Relaxed structures: Cd2SeTe

In Cd2SeTe, one Se atom in 9 was replaced by S or Cl. All runs used one cell of 36 atoms, in which the atoms and the lattice relaxed.

S substituting for Se in Cd2SeTe (P3m1), 1 in 9, relaxed in PBEsol (VASP):
{"group": "R3m", "cell": {"a": 13.313, "c": 21.786}, "sites": [["Cd", "3a", 0, 0, 0.2833], ["Cd", "3a", 0, 0, 0.6162], ["Cd", "3a", 0, 0, 0.9542], ["Cd", "9b", 0.1076, 0.2153, 0.1047], ["Cd", "9b", 0.1107, 0.5554, 0.1059], ["Cd", "9b", 0.111, 0.2221, 0.773], ["Cd", "18c", 0, 0.3329, 0.2828], ["S", "3a", 0, 0, 0.0706], ["Se", "3a", 0, 0, 0.404], ["Se", "3a", 0, 0, 0.7371], ["Se", "18c", 0.0001, 0.332, 0.0705], ["Te", "9b", 0.1102, 0.2203, 0.9024], ["Te", "9b", 0.1107, 0.2215, 0.234], ["Te", "9b", 0.1109, 0.5554, 0.2348]]}

Cl substituting for Se in Cd2SeTe (P3m1), 1 in 9, relaxed in PBEsol (VASP):
{"group": "R3m", "cell": {"a": 13.439, "c": 21.786}, "sites": [["Cd", "3a", 0, 0, 0.278], ["Cd", "3a", 0, 0, 0.6173], ["Cd", "3a", 0, 0, 0.9505], ["Cd", "9b", 0.0946, 0.5473, 0.1062], ["Cd", "9b", 0.11, 0.2201, 0.1072], ["Cd", "9b", 0.1109, 0.2219, 0.7712], ["Cd", "18c", 0.003, 0.3356, 0.616], ["Cl", "3a", 0, 0, 0.4021], ["Se", "3a", 0, 0, 0.0716], ["Se", "3a", 0, 0, 0.7377], ["Se", "18c", 0.0027, 0.3361, 0.7372], ["Te", "9b", 0.1086, 0.5543, 0.9042], ["Te", "9b", 0.1103, 0.2206, 0.9012], ["Te", "9b", 0.1104, 0.2207, 0.5679]]}
